Triclinic K2AuI3Br2 from first principles

K2AuI3Br2 was built from K2AuI5 (C2/m) by replacing 40% of the I by Br in an ordered pattern.

Method
Structure relaxed by HSE06 in the program VASP. Also run on that structure: mBEEF (VASP). Relaxed separately: r2SCAN (VASP).

Computing times, on virtual CPUs of a shared Intel Xeon server
Method | k-points | One run
HSE06 (VASP) | 3×3×3 | not given
r2SCAN (VASP) | 4×4×4 | not given
mBEEF (VASP) | 4×4×4 | not given
r2SCAN+rVV10 (VASP) | 4×4×4 | not given
PBE0 (Quantum ESPRESSO) | 2×2×2 | 4.7 min on 12 CPUs
One run is the wall time to compute the 8-atom cell from scratch, at fixed geometry with those k-points, plus any analysis of its bands, orbitals and charges, which differs between methods. Semilocal runs correct the energies, forces and stresses of HSE06 (VASP) for a coarse k-mesh, and a single run's time leaves them out.

Spin-orbit coupling is left out of the properties listed below, though the crystal holds I. The formation energy's elemental references include the Br2 molecule and the I2 molecule. mBEEF is a meta-GGA that was fitted to molecules, solids and adsorption together. mBEEF typically makes a semiconductor's gap 0.5 eV too narrow. The HSE06 k-mesh is coarse, which can put its gap about 0.05 eV off.

Properties
Property | HSE06 | r2SCAN | mBEEF
Band gap (eV) | 0.70 | 0.43 | 0.51
Formation energy (eV/atom) | −0.985 | −1.108 | n/a
Volume per atom (Å³) | 40.91 | 38.75 | n/a

In HSE06 the gap is nearly direct. PBE0 typically makes a semiconductor's gap 0.5 eV too wide. The hybrid PBE0 in the program Quantum ESPRESSO disagrees on the band gap, giving 1.26 eV. The machine-learned potential SevenNet-l3i5+D3(BJ) has no result, as it relaxes the crystal to another structure.

Stability
Its HSE06 energy of mixing from K2AuI5 and K2AuBr5 in the C2/m structure is +3 meV/atom.

Structure
The crystal is triclinic (P-1). Its primitive cell in POSCAR format:
K2AuI3Br2
1.0
5.0216 -4.4089 -0.134
5.4474 4.8869 0.202
-4.201 0.056 6.7214
K I Br Au
2 3 2 1
Direct
0.28 0.2303 0.6742
0.72 0.7697 0.3258
0.5 0.5 0.5
0.7747 0.2172 0.2135
0.2253 0.7828 0.7865
0.8304 0.1717 0.7619
0.1696 0.8283 0.2381
0 0 0

K has 3 Br at 3.45 to 3.47 and 4 I at 3.52 to 3.82 Å; Au has 2 Br at 2.46 and 2 I at 2.70 Å.